Relaxed structures: TiMnIrGe

Films of TiMnIrGe with (110) faces were cut to different thicknesses. Each has the bulk's composition, and bare surfaces. The in-plane lattice was held at the bulk's, and all atoms relaxed.

TiMnIrGe (F-43m), relaxed in PBEsol:
{"group": "F-43m", "cell": {"a": 5.94}, "sites": [["Ge", "4b", 0, 0, 0.5], ["Ir", "4d", 0.25, 0.25, 0.75], ["Mn", "4c", 0.25, 0.25, 0.25], ["Ti", "4a", 0, 0, 0]]}

The (110) surface of TiMnIrGe (F-43m), 4.2 Å film, spin-polarized, relaxed in PBEsol (doubtful):
8
Lattice="5.9403 0 0 0 4.2004 0 0 0 15.1002" pbc="T T F"
Ge 5.931 2.1 6.305
Ti 2.895 2.1 6.41
Ir 1.405 0 6.642
Mn 4.62 0 6.617
Mn 1.65 2.1 8.483
Ir 4.375 2.1 8.458
Ti 5.865 0 8.69
Ge 2.961 0 8.795

The (110) surface of TiMnIrGe (F-43m), 6.3 Å film, spin-polarized, relaxed in PBEsol:
12
Lattice="5.9403 0 0 0 4.2004 0 0 0 17.2004" pbc="T T F"
Ge 0.017 2.1 6.316
Mn 4.546 0 6.462
Ti 2.897 2.1 6.494
Ir 1.438 0 6.601
Ge 2.97 0 8.6
Ti 5.924 0 8.6
Mn 1.539 2.1 8.6
Ir 4.444 2.1 8.6
Ir 1.438 0 10.599
Mn 4.546 0 10.738
Ti 2.897 2.1 10.706
Ge 0.017 2.1 10.884

The (110) surface of TiMnIrGe (F-43m), 8.4 Å film, spin-polarized, relaxed in PBEsol:
16
Lattice="5.9403 0 0 0 4.2004 0 0 0 19.3006" pbc="T T F"
Ge 0.011 2.1 6.296
Mn 4.552 0 6.488
Ti 2.886 2.1 6.465
Ir 1.413 0 6.608
Ge 2.967 0 8.592
Mn 1.517 2.1 8.563
Ir 4.461 2.1 8.554
Ti 0.012 0 8.662
Ti 2.982 2.1 10.639
Ir 1.491 0 10.747
Mn 4.487 0 10.737
Ge 5.938 2.1 10.708
Ir 4.384 2.1 12.693
Ti 5.856 0 12.835
Mn 1.582 2.1 12.812
Ge 2.981 0 13.004

The (110) surface of TiMnIrGe (F-43m), 10.5 Å film, spin-polarized, relaxed in PBEsol:
20
Lattice="5.9403 0 0 0 4.2004 0 0 0 21.4008" pbc="T T F"
Ge 0.01 2.1 6.312
Mn 4.55 0 6.466
Ti 2.885 2.1 6.477
Ir 1.417 0 6.602
Ti 0.002 0 8.636
Ge 2.974 0 8.581
Mn 1.517 2.1 8.587
Ir 4.451 2.1 8.563
Ir 1.506 0 10.7
Mn 4.455 0 10.7
Ti 2.989 2.1 10.7
Ge 5.932 2.1 10.7
Ti 0.002 0 12.765
Ge 2.974 0 12.819
Mn 1.517 2.1 12.814
Ir 4.451 2.1 12.838
Ir 1.417 0 14.799
Mn 4.55 0 14.934
Ti 2.885 2.1 14.924
Ge 0.01 2.1 15.089
